Gd5Ga6Al9 (R-3m)

The starting structure is that of HoAl3 (R-3m), with Ho replaced by Gd, and the Al on one of its sites replaced by Ga.

Method
VASP relaxed the atoms and the lattice in PBE+U, with PBE PAW potentials (Al, Ga_d, Gd), a 520 eV cutoff, Gaussian smearing of 0.1 eV, U = 6 eV on Gd f and 5×5×5 k-points along the computed cell's own vectors. The spins are collinear and spin–orbit coupling is left out, so no moment has an orbital part. An atom's moment is the part within a sphere round it, so the atoms' moments needn't add up to the cell's. In a test, a search of spin orders like the one below ended with antiparallel spins for three in four known antiferromagnets, and with parallel ones for seven in eight ferromagnets.

Computing times, on virtual CPUs of a shared Intel Xeon server
Method | k-points | Work | Runs | Total CPU time
PBE+U (VASP) | 5×5×5 | 1 cell of 20 atoms, relaxed | 6 | 23 h
A total includes any relaxation, mostly from another method's geometry, and further runs for band edges, spin states, other properties or references, whose cells and meshes can differ.

The PBE+U formation energy is against the pure elements, each relaxed by the same method, and has no fitted corrections. In a test on known compounds, such values lay typically 0.05 eV per atom from measured enthalpies, and over 0.18 in one case of ten. It doesn't show whether the crystal is stable against other compounds.

Structure
The crystal is trigonal, R-3m (No. 166, hexagonal axes), with a = 6.177 Å, c = 35.893 Å. These and the sites are of the conventional cell, and the computed one has 20 atoms.

Element | Site | Position | Spin moment in PBE+U (μB)
Al | 9e | 0, 1/2, 0 | 0.00
Al | 18h | 0.5028, 0.0056, 0.1348 | −0.01
Ga | 18h | 0.3754, 0.1877, 0.0658 | 0.00
Gd | 6c | 0, 0, 0.4004 | −6.93
Gd | 6c | 0, 0, 0.1285 | 6.92
Gd | 3a | 0, 0, 0 | 6.92

Results
Property | Method and value
Net spin moment of the 20-atom cell | PBE+U gives 7.05 μB
Formation energy | PBE+U gives −0.452 eV/atom
Volume | PBE+U gives 19.77 Å³ per atom

In PBE+U the state given has antiparallel spins that don't cancel, and no gap or one of under 0.1 eV. Its spins started with sizes of 7 μB on Gd. The crystal was first relaxed from a start with parallel spins, and two other patterns of signs were then tried at that geometry. The lower lay 10 meV per atom of Gd below the first state, so it was relaxed in its turn and is the one given. The first had parallel spins, with a net moment of 35.37 μB for this cell. So small a difference leaves the true order open. The relaxation kept the symmetry of the atoms and their starting spins. Any distortions of under 0.02 Å were then averaged out.